BaYAgSTe2 (Cmcm)

BaYAgSTe2 was modelled from BaYAgSSe2 (Cmcm) by replacing Se by Te.

Our DFT code relaxed the cell in PBEsol, with our DFT code's soft PAW datasets, plane waves to 420 eV, Gaussian smearing of 0.02 eV. That geometry also served for the hybrid HSE06 (our DFT code). A copy was also relaxed with the machine-learned potential PET-OMAD-S and r2SCAN (our DFT code).

Computing times, on virtual CPUs of a shared AMD EPYC server
Method | k-points | One run
PBEsol (our DFT code) | 7×7×3 | 95 s on 1 CPU
r2SCAN (our DFT code) | 7×7×3 | 68 s on 1 CPU
TASK (VASP) | 7×7×3 | not given
HSE06 (our DFT code) | 4×4×2 | 73 s on 2 CPUs
RS-DDH (our DFT code) | 4×4×2 | 78 s on 2 CPUs
PET-OMAD-S | n/a | under 1 s on 1 CPU
One run is the wall time to compute the 12-atom cell from scratch, at fixed geometry with those k-points, plus any analysis of its bands, orbitals and charges, which differs between methods. One run of RS-DDH (our DFT code) leaves out the run for its permittivity.

Spin-orbit coupling is left out of the properties listed below, though the crystal holds Te. The formation energy's elemental references include the S8 molecule.

The crystal is orthorhombic (Cmcm). Its primitive cell in fractional coordinates:
a, b, c = 7.609, 7.609, 10.611 Å; α, β, γ = 90°, 90°, 146.9°
S 0.9306 0.0694 0.25
S 0.0694 0.9306 0.75
Te 0.6439 0.3561 0.0533
Te 0.3561 0.6439 0.9467
Te 0.3561 0.6439 0.5533
Te 0.6439 0.3561 0.4467
Y 0 0 0
Y 0 0 0.5
Ag 0.5213 0.4787 0.25
Ag 0.4787 0.5213 0.75
Ba 0.271 0.729 0.25
Ba 0.729 0.271 0.75

At 0 K, PBEsol finds no imaginary vibration at the zone centre.

Property | Method and value
Band gap (eV) | PBEsol gives 0.67, HSE06 gives 1.41, r2SCAN gives 1.24
Formation energy (eV/atom) | PBEsol gives −1.424, PET-OMAD-S gives −1.404, r2SCAN gives −1.638
Volume per atom (Å³) | PBEsol gives 27.96, PET-OMAD-S gives 28.08, r2SCAN gives 29.60
Mean static permittivity | r2SCAN gives 17.3
Bulk modulus (GPa) | PBEsol gives 48, PET-OMAD-S gives 44, r2SCAN gives 45
Harmonic-mean electron mass (m_e) | PBEsol gives 0.468, r2SCAN gives 0.479

In PBEsol the gap is indirect; the conduction edge is mainly Y d.